Relaxed structures from a DFT study of interstitial As in SrTiO3 (Pm-3m)

They can include metastable forms and reference structures, such as a clean host or a free molecule. Learned potentials proposed many of the starting structures, and made any amorphous part.

A periodic cell (AsO78Sr26Ti26, charge +3), relaxed in r2SCAN:
131
Lattice="11.72 3.9067 0 0 11.72 -3.9067 3.9067 0 11.72" pbc="T T T"
O 2.208 11.723 -2.133
O 11.741 13.769 -2.079
O 0.012 5.89 -1.958
O 1.948 7.837 -2.041
O 7.833 9.739 -1.971
Ti 9.743 9.76 -1.964
Ti 1.938 9.685 -1.863
Ti 5.841 9.732 -1.939
O 5.853 11.716 -1.918
O 9.801 11.711 -1.928
O 7.803 13.6 -1.873
Ti 9.682 13.624 -1.894
O 3.941 9.698 -1.832
O 2.236 1.768 -0.005
O 5.89 1.971 0.002
Sr 3.902 3.917 -0.001
Sr 7.623 3.908 0.011
Sr 10.733 3.905 -0.01
O 1.965 5.91 -0.031
O 5.901 5.868 0.005
O 9.566 5.952 -0.017
Sr 3.923 7.785 0.016
Sr 7.784 7.814 0.005
Sr 11.641 7.803 -0.003
O 9.745 9.738 0
O 1.885 9.836 -0.028
O 5.948 9.753 0.02
Sr 3.912 11.718 -0.006
Sr 7.793 11.695 0.004
Sr 11.673 11.695 0.026
O 9.821 13.632 0.001
O 11.733 5.748 1.816
O 1.9 3.882 1.851
O 3.904 5.812 1.928
Ti 1.922 5.91 1.927
O 1.974 7.818 1.911
O 3.902 9.773 1.871
Ti 5.834 9.764 1.912
Ti 9.743 9.779 1.947
O 11.728 9.783 1.912
O 5.854 11.718 1.942
Ti 1.926 2.047 2.034
Ti 5.836 1.977 1.988
O 5.941 3.924 1.967
O 9.59 3.907 2.05
Ti 5.832 5.874 1.975
Ti 9.694 5.917 2.009
O 7.794 5.955 2.043
O 5.807 7.826 1.99
O 9.823 7.814 1.973
O 7.811 9.742 2.024
Ti 1.937 9.793 1.981
O 1.976 11.72 1.98
O 9.763 11.711 1.953
O 7.813 13.656 1.976
Ti 9.752 13.68 1.962
O 11.733 13.675 1.975
O 3.942 2.054 2.051
O 1.886 1.887 3.875
O 5.894 1.97 3.933
Sr 3.916 3.936 3.923
Sr 7.795 3.918 3.917
Sr 11.65 3.908 3.893
O 1.966 5.835 3.864
O 5.808 5.873 3.931
O 9.84 5.899 3.902
Sr 3.87 7.77 3.876
Sr 7.81 7.804 3.897
Sr 11.692 7.854 3.926
O 5.782 9.825 3.93
O 9.839 9.761 3.894
Sr 3.845 11.717 3.929
Sr 7.821 11.711 3.897
Sr 11.684 11.7 3.89
O 13.755 13.639 3.887
O 9.785 13.697 3.879
O 7.847 9.642 5.749
Ti 5.849 1.922 5.818
O 3.904 1.978 5.8
O 9.738 3.907 5.814
O 7.811 5.92 5.808
O 13.645 7.806 5.808
Ti 5.827 9.667 5.769
Ti 9.743 9.742 5.813
Ti 13.656 9.753 5.841
O 9.716 11.721 5.828
O 13.76 11.715 5.8
O 11.71 13.567 5.762
Ti 13.581 13.613 5.816
Ti 9.727 13.698 5.808
O 5.894 3.899 5.898
O 3.913 5.813 5.874
Ti 5.846 5.808 5.872
O 11.73 5.817 5.908
Ti 9.763 5.869 5.869
Ti 13.66 5.856 5.887
O 5.787 7.831 5.948
O 9.855 7.807 5.866
O 11.743 9.817 5.852
O 3.929 9.901 5.985
O 6.15 11.724 6.026
O 5.795 1.891 7.834
Sr 3.866 3.943 7.771
Sr 7.827 3.932 7.776
Sr 11.686 3.916 7.8
O 5.889 5.812 7.827
O 9.702 5.846 7.797
O 13.758 5.902 7.796
Sr 3.836 7.823 7.805
Sr 7.825 7.814 7.795
Sr 11.69 7.849 7.785
O 9.766 9.755 7.815
O 13.68 9.787 7.794
O 6.149 9.956 7.811
As 5.492 11.721 7.796
Sr 8.258 11.726 7.825
Sr 11.734 11.697 7.807
O 13.492 13.568 7.799
O 11.705 5.971 9.645
Ti 5.823 2.042 9.669
O 7.844 2.09 9.667
O 13.484 3.911 9.652
Ti 13.576 5.913 9.72
O 13.762 7.819 9.722
O 5.79 3.888 9.843
O 9.871 3.922 9.769
O 7.811 5.82 9.783
Ti 5.82 5.862 9.763
Ti 9.727 5.871 9.756
O 9.753 7.804 9.765
O 3.932 1.821 9.888

A periodic cell (AsO78Sr26Ti26, charge +5), relaxed in r2SCAN:
131
Lattice="11.72 3.9067 0 0 11.72 -3.9067 3.9067 0 11.72" pbc="T T T"
O 11.698 13.427 -2.072
O 5.735 7.838 -1.954
Ti 1.912 9.665 -1.992
O 7.795 9.658 -1.997
Ti 9.743 9.726 -1.957
Ti 5.834 9.813 -1.971
O 9.576 11.744 -1.954
O 1.326 11.915 -2.006
Ti 9.81 13.566 -1.989
O 2.104 7.842 -1.94
O 11.708 9.911 -1.897
O 3.833 10.03 -1.945
O 6.053 11.755 -1.938
O 7.847 13.954 -1.89
Sr 7.789 3.834 -0.103
Sr 3.949 3.978 -0.045
O 2.007 5.879 0.009
O 5.724 5.878 0.002
Sr 3.894 7.822 -0.005
Sr 7.723 7.891 -0.045
Sr 11.703 8.033 -0.049
O 5.853 9.778 -0.013
O 9.729 9.801 -0.003
O 1.862 9.861 -0.039
Sr 3.966 11.67 0.042
Sr 7.804 11.717 -0.003
Sr 11.694 11.734 -0.001
O 9.822 13.757 -0.045
O 1.326 1.908 0.192
O 10.394 5.806 0.187
As 11.726 5.137 1.228
O 3.917 1.706 1.725
O 7.791 5.597 1.735
O 7.789 13.607 1.83
Ti 5.959 1.981 1.909
O 2.257 3.942 1.942
O 10.396 4.105 1.893
O 1.827 7.824 1.904
O 6.019 7.808 1.946
O 9.462 7.834 1.923
O 11.716 9.631 1.932
O 3.887 9.673 1.916
Ti 5.861 9.728 1.927
Ti 1.922 9.772 1.918
Ti 9.716 9.838 1.946
O 7.799 9.932 1.946
O 9.848 11.734 1.93
Ti 9.725 13.701 1.946
O 5.64 3.903 1.965
Ti 5.768 5.847 1.957
Ti 1.917 5.933 1.959
O 3.909 6.054 2.04
O 5.75 11.726 1.969
O 11.683 13.739 2.016
Ti 2.244 2.145 2.134
Ti 9.473 6.034 2.133
O 11.722 6.327 2.417
Sr 3.891 11.626 3.807
O 2.266 1.941 3.942
O 5.715 1.964 3.905
O 9.473 5.841 3.935
O 5.981 5.858 3.907
Sr 3.891 7.819 3.913
O 5.873 9.746 3.876
O 9.78 9.781 3.893
O 13.619 9.784 3.908
Sr 7.783 11.712 3.871
Sr 11.654 11.728 3.875
O 13.646 13.633 3.866
O 9.591 13.663 3.914
Sr 7.754 3.879 3.987
Sr 3.981 4.013 4.008
Sr 7.758 7.876 3.983
Sr 11.693 3.855 4.11
Sr 11.698 8.002 4.081
O 11.72 5.848 5.683
O 3.889 9.602 5.694
O 11.663 13.604 5.742
Ti 13.532 13.567 5.749
Ti 5.83 1.921 5.811
O 3.908 5.86 5.812
Ti 5.922 9.675 5.779
O 7.807 9.715 5.812
O 5.871 11.7 5.847
O 1.989 0.015 5.893
O 5.891 3.907 5.872
O 9.714 3.919 5.898
Ti 5.909 5.835 5.88
Ti 9.777 5.886 5.944
Ti 13.678 5.872 5.891
O 5.879 7.787 5.866
O 9.784 7.818 5.863
O 13.633 7.816 5.859
Ti 9.766 9.793 5.868
O 11.692 9.808 5.924
Ti 13.688 9.759 5.864
O 9.668 11.725 5.858
O 13.632 11.691 5.874
Ti 9.665 13.671 5.859
O 7.823 5.88 6.045
O 3.893 2.011 6.086
Sr 3.855 11.173 7.251
Sr 7.795 11.649 7.725
O 6.037 1.98 7.839
Sr 3.91 3.93 7.811
Sr 7.814 3.911 7.817
Sr 11.676 3.876 7.816
O 5.761 5.843 7.84
O 9.947 5.887 7.838
O 13.451 5.9 7.834
Sr 3.901 7.707 7.761
Sr 7.825 7.801 7.826
Sr 11.69 7.856 7.829
O 13.717 9.741 7.826
O 5.86 9.767 7.781
O 9.69 9.79 7.814
Sr 11.7 11.694 7.781
O 9.898 13.688 7.811
O 13.586 13.68 7.78
O 3.884 1.831 9.501
Ti 5.791 1.91 9.642
O 13.601 3.885 9.736
O 7.812 5.775 9.671
Ti 13.685 5.831 9.664
O 5.745 3.885 9.846
O 9.807 3.912 9.756
Ti 5.865 5.812 9.764
Ti 9.767 5.876 9.808
O 13.768 7.791 9.846
O 7.732 2.002 10.019
O 11.769 5.924 10.02

A periodic cell (AsO78Sr26Ti26, atomic moments summing to 0.6 μB), relaxed in r2SCAN:
131
Lattice="11.72 3.9067 0 0 11.72 -3.9067 3.9067 0 11.72" pbc="T T T"
O 7.83 9.868 -1.97
O 2.432 11.616 -1.956
O 9.95 11.714 -1.987
O 11.72 13.999 -1.979
O 1.775 7.802 -1.937
O 3.93 9.474 -1.923
Ti 1.973 9.849 -1.942
Ti 5.817 9.769 -1.945
Ti 9.76 9.83 -1.949
O 5.702 11.669 -1.944
O 7.797 13.396 -1.904
Ti 9.756 13.76 -1.933
Sr 11.712 7.862 -0.103
O 1.917 1.958 0.017
Sr 3.929 3.935 -0.024
Sr 7.791 3.909 -0.022
O 1.971 5.839 0.001
O 9.792 5.81 0.009
O 5.805 5.851 -0.002
Sr 3.894 7.798 0.019
Sr 7.78 7.843 -0.025
O 1.894 9.767 0.031
O 5.882 9.753 0.003
O 9.766 9.808 0.005
Sr 3.926 11.71 0.048
Sr 7.816 11.701 0.021
Sr 11.716 11.715 0.023
O 9.831 13.634 0.033
O 3.99 2.026 1.882
O 7.742 5.928 1.904
O 1.957 7.791 1.929
O 9.514 7.879 1.922
O 11.72 9.692 1.943
O 3.903 9.76 1.94
O 7.802 13.655 1.916
Ti 5.915 1.932 1.967
Ti 2.135 2.05 1.961
O 9.295 3.808 1.981
O 5.947 3.889 1.951
O 2.196 3.967 1.983
As 11.734 4.819 1.985
Ti 1.951 5.829 1.966
Ti 5.83 5.847 1.958
O 3.932 5.928 1.991
Ti 9.607 5.949 1.96
O 11.706 6.597 1.982
O 5.872 7.833 1.96
Ti 2.002 9.689 2.002
Ti 5.892 9.741 1.956
Ti 9.761 9.738 1.966
O 7.789 9.88 1.974
O 5.811 11.729 1.966
O 9.771 11.706 1.999
Ti 9.726 13.604 2.016
O 13.674 15.613 2.048
O 11.712 13.603 2.104
O 2.026 1.933 3.903
O 5.826 1.952 3.915
Sr 3.948 3.915 3.941
O 5.88 5.837 3.914
O 9.706 5.876 3.901
Sr 3.926 7.786 3.922
Sr 7.793 7.814 3.925
O 5.856 9.747 3.898
O 9.794 9.737 3.918
O 13.644 9.796 3.919
Sr 3.906 11.701 3.856
Sr 7.789 11.7 3.932
Sr 11.706 11.692 3.921
O 13.724 13.569 3.914
O 9.666 13.651 3.935
Sr 7.792 3.895 3.965
Sr 11.724 7.865 4.038
Sr 11.722 3.695 4.43
O 3.908 5.892 5.849
O 11.719 5.855 5.836
O 5.924 7.79 5.839
O 13.693 7.81 5.828
O 3.914 9.642 5.824
Ti 5.893 9.717 5.837
O 7.822 9.773 5.838
O 5.839 11.694 5.809
Ti 13.626 13.624 5.843
O 11.711 13.694 5.786
O 3.901 1.95 5.92
Ti 5.852 1.925 5.881
O 5.836 3.902 5.877
O 9.762 3.886 5.916
Ti 5.865 5.836 5.876
O 7.816 5.817 5.892
Ti 9.752 5.857 5.879
Ti 13.683 5.86 5.882
O 9.746 7.796 5.881
O 11.717 9.72 5.904
Ti 9.777 9.766 5.879
Ti 13.683 9.758 5.88
O 9.803 11.7 5.86
O 13.606 11.694 5.906
Ti 9.741 13.671 5.88
Sr 3.894 11.55 7.324
O 5.923 1.958 7.819
Sr 3.907 3.908 7.827
Sr 7.81 3.913 7.831
O 5.847 5.867 7.812
O 9.791 5.851 7.822
O 13.629 5.922 7.816
Sr 3.911 7.819 7.812
Sr 7.809 7.807 7.817
Sr 11.722 7.825 7.837
O 5.862 9.736 7.796
O 13.696 9.717 7.817
O 9.741 9.751 7.818
Sr 7.834 11.717 7.781
Sr 11.724 11.706 7.826
O 9.853 13.646 7.813
O 13.657 13.688 7.792
Sr 11.713 3.904 7.892
O 3.908 1.971 9.716
O 13.712 3.871 9.662
O 7.808 5.955 9.742
O 7.812 1.887 9.849
Ti 5.864 1.979 9.775
O 5.93 3.89 9.759
O 9.7 3.891 9.769
O 3.91 5.732 9.763
O 11.722 5.747 9.804
Ti 5.836 5.915 9.771
Ti 9.754 5.885 9.772
Ti 13.646 5.889 9.77
O 9.928 7.783 9.764
O 13.599 7.794 9.814

A periodic cell (AsO78Sr26Ti26, charge +2, atomic moments summing to 0.7 μB), relaxed in r2SCAN:
131
Lattice="11.72 3.9067 0 0 11.72 -3.9067 3.9067 0 11.72" pbc="T T T"
O 11.719 13.64 -2.092
O 1.963 7.819 -1.976
Ti 5.899 9.774 -1.951
O 7.816 9.786 -1.963
O 2.01 11.728 -2.027
O 5.847 11.726 -2.027
O 5.864 7.823 -1.872
Ti 2.047 9.692 -1.94
Ti 9.79 9.74 -1.948
O 3.911 9.76 -1.927
O 9.765 11.717 -1.869
Ti 9.691 13.576 -1.928
O 7.817 13.665 -1.922
O 1.989 1.955 -0.032
O 5.888 2.018 -0.001
Sr 3.932 3.926 -0.01
Sr 7.82 3.912 -0.003
O 5.897 5.796 -0.002
O 1.941 5.884 -0.002
O 9.724 5.956 -0.027
Sr 3.935 7.801 0.022
Sr 7.792 7.833 -0.007
Sr 11.729 7.808 -0.011
O 9.772 9.689 -0.002
O 1.894 9.783 -0.003
O 5.876 9.833 -0.008
Sr 3.887 11.716 0.024
Sr 7.787 11.693 0.024
Sr 11.729 11.751 0.025
O 9.841 13.778 -0.006
O 9.753 3.904 1.775
O 11.725 5.899 1.837
O 3.916 1.978 1.95
O 1.963 3.91 1.921
O 3.914 5.845 1.928
O 5.88 7.801 1.88
O 3.917 9.723 1.92
O 7.82 9.768 1.947
O 9.759 11.711 1.858
O 7.816 13.636 1.897
Ti 2.036 2.039 1.954
Ti 5.864 1.955 1.972
O 5.884 3.903 2.001
Ti 1.937 5.88 1.964
Ti 5.824 5.852 1.971
O 7.823 5.855 1.984
Ti 9.678 5.956 1.975
O 1.979 7.797 1.96
O 9.763 7.817 2.038
Ti 2.009 9.725 2.015
Ti 5.88 9.755 1.956
Ti 9.773 9.798 1.955
O 11.725 9.763 1.952
O 2.046 11.718 2.046
O 5.835 11.717 1.999
Ti 9.73 13.64 2.022
As 11.7 3.909 2.127
O 11.723 13.6 2.092
Sr 3.921 11.716 3.847
O 1.918 1.949 3.904
O 5.847 1.897 3.895
Sr 3.934 3.93 3.932
Sr 7.844 3.911 3.939
O 1.967 5.821 3.897
O 9.834 5.752 3.907
O 5.845 5.905 3.897
Sr 3.926 7.806 3.93
Sr 7.79 7.831 3.92
Sr 11.726 7.795 3.937
O 5.864 9.701 3.883
O 9.782 9.846 3.898
Sr 7.791 11.704 3.924
Sr 11.718 11.715 3.921
O 9.692 13.546 3.919
O 13.73 13.646 3.91
Sr 11.72 3.908 4.739
O 3.925 1.991 5.849
O 5.894 3.912 5.8
O 7.817 5.879 5.822
O 9.747 7.818 5.772
O 3.912 9.729 5.839
O 7.825 9.767 5.817
O 5.884 11.727 5.758
O 13.661 11.7 5.799
O 11.712 13.664 5.796
Ti 5.873 1.948 5.863
Ti 5.859 5.846 5.87
O 3.918 5.865 5.867
Ti 9.724 5.92 5.914
Ti 13.724 5.918 5.916
O 5.877 7.807 5.871
O 13.708 7.827 5.881
Ti 5.899 9.722 5.854
O 11.723 9.742 5.862
Ti 9.776 9.784 5.857
Ti 13.679 9.771 5.869
O 9.771 11.713 5.946
Ti 13.654 13.623 5.873
Ti 9.763 13.675 5.883
O 9.713 3.899 6.041
O 11.726 5.935 5.991
Sr 3.934 11.723 7.259
O 5.902 2.022 7.789
Sr 3.933 3.914 7.827
Sr 7.824 3.919 7.827
O 5.889 5.845 7.81
O 13.721 5.883 7.817
O 9.697 5.971 7.828
Sr 3.921 7.814 7.799
Sr 7.82 7.816 7.816
Sr 11.715 7.822 7.816
O 9.75 9.69 7.811
O 5.917 9.777 7.781
O 13.676 9.832 7.812
Sr 7.807 11.716 7.801
Sr 11.702 11.694 7.802
O 13.612 13.578 7.786
Sr 11.738 3.915 7.961
O 3.917 1.994 9.728
O 9.782 3.909 9.688
O 13.648 3.909 9.748
O 11.717 5.879 9.712
O 13.669 7.836 9.7
Ti 5.9 1.98 9.755
O 7.825 1.973 9.778
O 5.868 3.926 9.774
Ti 5.867 5.843 9.786
O 3.911 5.878 9.753
O 7.815 5.866 9.806
Ti 9.755 5.88 9.788
Ti 13.65 5.899 9.771

A periodic cell (AsO78Sr26Ti26, charge +4, atomic moments summing to 0.8 μB), relaxed in r2SCAN:
131
Lattice="11.72 3.9067 0 0 11.72 -3.9067 3.9067 0 11.72" pbc="T T T"
O 2.135 11.724 -2.16
O 11.743 13.759 -2.068
O 1.947 7.834 -2.046
O 5.829 7.804 -1.952
Ti 9.748 9.756 -1.964
O 3.919 9.736 -1.883
Ti 5.855 9.727 -1.94
O 7.826 9.725 -1.949
O 5.879 11.711 -1.916
O 9.786 11.711 -1.941
O 7.802 13.624 -1.868
Ti 9.687 13.631 -1.898
Ti 1.932 9.657 -1.834
O 2.171 1.749 -0.003
O 5.907 1.968 0.003
Sr 3.923 3.928 0.004
Sr 7.647 3.907 0.01
Sr 10.843 3.899 -0.001
O 1.95 5.91 -0.027
O 5.889 5.866 0.008
O 9.594 5.918 -0.009
Sr 3.931 7.784 0.022
Sr 7.789 7.806 0.007
Sr 11.636 7.817 0.002
O 5.909 9.745 0.014
O 9.755 9.746 0.001
O 1.894 9.839 -0.022
Sr 3.928 11.716 0.006
Sr 7.797 11.694 -0.002
Sr 11.659 11.686 0.034
O 9.818 13.635 0.004
O 11.736 5.76 1.829
O 1.908 3.889 1.855
O 3.898 5.824 1.929
Ti 1.921 5.921 1.928
O 1.962 7.821 1.914
O 3.896 9.771 1.89
Ti 5.835 9.761 1.905
Ti 9.741 9.771 1.943
O 11.72 9.775 1.932
O 5.853 11.715 1.936
O 3.921 2.008 2.013
Ti 5.843 1.979 1.984
O 5.907 3.917 1.967
O 9.621 3.906 2.028
Ti 5.831 5.875 1.978
O 7.792 5.932 2.033
Ti 9.695 5.906 2.008
O 5.814 7.823 1.994
O 9.805 7.809 1.965
O 7.803 9.742 2.001
Ti 1.937 9.795 1.996
O 9.757 11.71 1.961
O 7.806 13.661 1.963
Ti 9.753 13.675 1.959
O 11.726 13.67 1.98
Ti 1.918 2.078 2.069
O 1.892 1.885 3.885
O 5.866 1.969 3.925
Sr 3.92 3.938 3.927
Sr 7.8 3.915 3.912
Sr 11.642 3.907 3.916
O 1.967 5.84 3.869
O 5.81 5.868 3.933
O 9.827 5.89 3.904
Sr 3.861 7.762 3.873
Sr 7.82 7.794 3.896
Sr 11.679 7.857 3.935
O 5.795 9.828 3.927
O 9.8 9.753 3.897
Sr 3.841 11.716 3.915
Sr 7.841 11.709 3.883
Sr 11.684 11.7 3.897
O 13.744 13.643 3.897
O 9.762 13.695 3.886
Ti 5.826 9.638 5.742
Ti 5.848 1.917 5.808
O 3.899 1.964 5.818
O 9.742 3.907 5.822
O 7.805 5.901 5.82
O 13.655 7.801 5.812
O 7.824 9.681 5.797
Ti 9.755 9.735 5.812
Ti 13.658 9.749 5.835
O 11.734 9.791 5.836
O 9.748 11.718 5.826
O 13.732 11.717 5.82
O 11.71 13.597 5.767
Ti 13.59 13.624 5.828
Ti 9.739 13.699 5.808
O 1.962 -0.001 5.888
O 5.878 3.893 5.897
O 3.906 5.826 5.876
Ti 5.848 5.794 5.873
O 11.725 5.833 5.904
Ti 9.764 5.861 5.871
Ti 13.661 5.856 5.906
O 9.82 7.807 5.865
O 5.798 7.825 5.95
O 3.929 9.888 5.979
O 6.086 11.722 6.054
O 5.806 1.884 7.829
Sr 3.852 3.948 7.766
Sr 7.84 3.93 7.774
Sr 11.687 3.916 7.811
O 5.882 5.81 7.829
O 9.708 5.85 7.803
O 13.739 5.892 7.807
Sr 3.829 7.802 7.803
Sr 7.845 7.798 7.797
Sr 11.694 7.842 7.791
O 9.795 9.749 7.815
O 13.664 9.773 7.797
O 6.075 9.98 7.811
As 5.635 11.726 7.8
Sr 8.35 11.719 7.824
Sr 11.763 11.697 7.804
O 13.509 13.602 7.806
Ti 5.824 2.068 9.641
O 7.824 2.043 9.708
O 13.513 3.91 9.687
Ti 13.585 5.904 9.741
O 11.702 5.954 9.671
O 13.751 7.811 9.739
O 5.797 3.89 9.845
O 9.835 3.918 9.773
O 7.803 5.826 9.787
O 3.913 5.885 9.757
Ti 5.827 5.862 9.762
Ti 9.732 5.869 9.763
O 3.936 1.825 9.883

A periodic cell (AsO36Sr12Ti12, charge +3), relaxed in r2SCAN:
61
Lattice="3.9067 7.8133 3.9067 3.9067 3.9067 -7.8133 -3.9067 7.8133 -3.9067" pbc="T T T"
Ti 1.939 9.731 -9.767
O 1.903 11.668 -9.75
Ti 1.944 13.66 -9.692
O 2.088 7.721 -9.59
Sr 0.049 7.805 -7.831
O -1.841 9.67 -7.799
O 1.83 9.858 -7.764
Sr 0.017 11.716 -7.837
O 2.071 13.655 -7.831
Sr 3.923 8.726 -7.706
Sr 3.973 19.064 -7.72
O 1.969 7.758 -5.972
Ti -1.812 9.712 -5.974
Ti 5.709 13.619 -6.008
O 1.903 15.581 -5.89
O 3.94 17.404 -5.912
O 2.003 3.814 -5.752
O 3.903 5.813 -5.767
Ti 1.951 5.864 -5.769
Ti 1.943 9.847 -5.802
O 1.897 11.722 -5.811
Ti 1.884 13.692 -5.814
O -0.013 9.749 -5.662
O 3.884 9.897 -5.737
O 3.903 13.666 -5.717
Sr 0.005 3.89 -3.869
O 1.86 5.856 -3.92
Sr -0.026 7.773 -3.875
Sr 3.914 7.83 -3.945
O -2.304 9.433 -3.946
O 2.008 9.681 -3.898
O 5.842 9.747 -3.903
Sr 3.935 11.679 -3.899
Sr -0.031 11.754 -3.878
O 6.197 13.247 -3.934
O 1.816 13.66 -3.924
O 3.892 5.823 -2.107
O -0.051 9.736 -2.109
O 3.953 13.579 -2.133
Ti 1.986 5.895 -1.959
O 0.017 5.971 -1.955
Ti 1.955 9.766 -2.026
O 1.945 11.68 -2.026
Ti 2.018 13.642 -1.992
O 2.05 15.539 -1.982
O 1.888 3.828 -1.899
O 1.983 7.816 -1.937
O 3.912 9.758 -1.867
Ti 5.823 9.754 -1.945
O 0.005 13.633 -1.871
As -0.04 2.336 -0.307
Sr -0.042 7.92 -0.065
O 2.117 5.903 -0.028
Sr 3.907 7.78 -0.011
O 1.81 9.829 -0.018
Sr -0.032 11.702 -0.042
O 2.047 13.55 0.002
O 1.916 7.789 1.813
O 1.898 3.897 1.864
O 3.908 9.58 1.891
Ti 2.023 5.896 1.992

A periodic cell (AsO36Sr12Ti12, charge +3), relaxed in r2SCAN:
61
Lattice="3.9067 7.8133 3.9067 3.9067 3.9067 -7.8133 -3.9067 7.8133 -3.9067" pbc="T T T"
O 0.032 9.699 -9.682
O 1.976 11.66 -9.721
Ti 1.945 13.618 -9.73
Sr -0.065 11.733 -8.124
O 2.274 9.482 -7.918
O 1.848 13.674 -7.847
Sr 3.899 15.616 -7.677
O 0.08 9.739 -6.34
O 1.919 11.597 -6.24
Ti 2.236 9.451 -6.107
O 3.921 5.74 -6.046
O 3.876 13.626 -5.968
Ti 1.966 5.764 -5.867
Ti -2.068 9.686 -5.91
Ti 1.925 13.716 -5.883
O 2.021 7.715 -5.777
O 5.711 7.779 -5.794
Ti 5.862 9.846 -5.764
O 5.766 11.696 -5.806
Ti 5.816 13.656 -5.811
O 1.955 15.572 -5.837
O 3.937 9.756 -5.671
As 0.502 11.09 -5.321
O 1.556 10.035 -4.219
O 2.053 5.752 -3.986
O -1.734 9.748 -3.989
O 1.948 13.483 -3.95
Sr 3.894 15.557 -3.986
O -1.958 5.928 -3.934
Sr 3.943 7.714 -3.887
Sr 0.03 7.778 -3.886
O 5.974 9.689 -3.895
Sr 3.863 11.71 -3.881
O 5.765 13.729 -3.948
Sr -0.125 11.863 -3.031
O 3.864 9.732 -2.2
O 1.907 3.846 -2.059
O 0.046 5.835 -2.108
O 1.93 7.815 -2.123
O 5.85 11.661 -2.062
O 2.079 15.61 -2.081
Ti -1.896 5.811 -2.028
Ti 1.976 5.771 -1.956
O 3.906 5.866 -1.975
Ti 5.811 9.741 -1.961
O 3.928 13.631 -1.945
Ti 2.041 13.679 -1.93
O 0.012 13.846 -1.891
O 0.006 9.746 -1.804
Ti 1.972 9.699 -1.826
O 1.972 11.701 -1.825
Sr 0.179 3.756 -0.073
Sr 0.043 7.775 -0.075
O 5.66 9.744 -0.075
O 1.913 5.843 -0.004
Sr 3.903 7.707 -0.004
O 2.106 9.583 -0.02
Sr 3.911 11.701 -0.017
Sr 0.02 15.556 0.003
O 1.972 11.641 1.77
O 3.911 9.63 2.059

A periodic cell (AsO78Sr26Ti26, charge +5), relaxed in r2SCAN:
131
Lattice="11.72 3.9067 0 0 11.72 -3.9067 3.9067 0 11.72" pbc="T T T"
Sr 11.678 15.586 -3.849
O 11.732 13.587 -2.078
O 7.813 9.696 -1.987
Ti 1.922 9.782 -1.964
O 1.92 11.684 -2.006
O 9.825 11.658 -2.024
Ti 9.748 13.631 -2.014
O 2.085 7.696 -1.907
Ti 9.722 9.71 -1.919
Ti 5.811 9.807 -1.917
O 3.889 9.769 -1.835
O 5.862 11.665 -1.773
O 7.852 13.615 -1.73
O 1.721 2.053 0.033
O 2.076 5.703 -0.041
O 9.881 5.765 0.018
O 5.723 6.086 0.026
O 5.923 9.6 0.018
O 1.787 9.773 0.015
O 9.729 9.871 0.023
Sr 3.862 11.71 0.021
Sr 7.787 11.676 0.028
Sr 11.732 11.662 -0.036
O 9.962 13.521 0.009
Sr 7.875 3.914 0.089
Sr 7.835 7.844 0.064
Sr 11.649 7.816 0.085
Sr 3.865 7.872 0.06
Sr 3.828 3.976 0.551
O 5.847 11.697 1.845
Ti 9.75 13.666 1.77
O 3.915 1.889 1.856
O 5.894 3.865 1.887
O 7.806 5.848 1.878
Ti 5.859 5.93 1.933
O 1.906 7.802 1.884
O 9.759 7.815 1.881
O 3.872 9.759 1.874
O 11.711 9.782 1.876
Ti 1.9 1.945 1.972
O 9.776 3.864 2.05
Ti 1.905 5.897 1.991
Ti 9.772 5.869 1.959
Ti 1.892 9.783 1.959
Ti 5.823 9.761 1.954
O 7.809 9.776 2.03
Ti 9.74 9.779 2.003
Ti 5.863 1.925 2.057
O 1.921 3.889 2.095
O 11.71 5.834 2.098
O 3.886 5.88 2.085
O 5.864 7.829 2.116
O 9.727 11.779 2.192
O 11.635 13.691 2.228
Sr 7.77 3.95 3.772
O 2.05 1.859 3.926
O 5.717 1.972 3.918
Sr 11.708 3.921 3.892
O 5.897 5.813 3.888
O 9.714 5.957 3.904
Sr 3.874 7.824 3.869
Sr 7.816 7.806 3.897
Sr 11.721 7.809 3.91
O 9.845 9.636 3.924
O 13.562 9.839 3.92
O 5.761 9.893 3.933
Sr 3.856 11.691 3.87
Sr 7.758 11.684 3.874
Sr 11.752 11.667 3.893
O 13.799 13.594 3.92
Sr 3.875 3.91 3.975
O 9.714 11.739 5.625
O 11.692 13.742 5.623
O 7.802 1.972 5.719
O 9.737 3.911 5.734
O 5.687 3.902 5.79
O 3.863 5.928 5.777
Ti 5.743 5.938 5.76
Ti 9.788 5.882 5.821
O 11.721 5.865 5.761
Ti 13.649 5.859 5.846
O 7.809 6.02 5.793
O 5.786 7.843 5.77
O 13.685 7.813 5.811
O 7.809 9.726 5.794
Ti 13.731 13.669 5.83
Ti 5.794 1.895 5.876
O 13.623 3.884 5.928
Ti 5.867 9.741 5.854
Ti 9.755 9.709 5.878
Ti 13.627 9.779 5.868
O 3.881 1.889 5.993
O 9.816 7.824 5.989
O 3.899 9.8 5.994
O 11.706 9.799 5.962
O 5.927 11.729 5.996
O 13.641 11.742 5.953
Ti 9.977 13.46 6.117
Sr 7.61 4.087 7.052
Sr 3.857 3.907 7.748
O 5.975 1.814 7.826
Sr 11.73 3.95 7.771
O 9.897 5.737 7.83
O 5.819 5.876 7.773
O 13.555 5.914 7.844
Sr 3.893 7.792 7.789
Sr 7.793 7.817 7.752
Sr 11.74 7.821 7.791
O 5.953 9.665 7.827
O 13.748 9.674 7.831
O 9.691 9.893 7.824
O 13.512 13.715 7.823
Sr 11.836 11.563 7.926
Sr 7.792 11.651 7.918
O 10.102 13.344 7.91
O 9.036 2.682 8.329
O 6.335 3.741 9.525
O 7.959 5.377 9.52
As 8.142 3.568 9.59
O 9.661 7.775 9.633
O 3.931 2.04 9.653
O 13.708 3.913 9.727
Ti 5.82 5.867 9.736
Ti 5.736 1.823 9.821
O 3.995 5.66 9.817
Ti 13.668 5.843 9.772
Ti 9.878 5.983 9.777
O 11.707 5.789 9.913
O 13.637 7.78 9.888
O 7.856 2.036 10.4
O 9.668 3.858 10.407
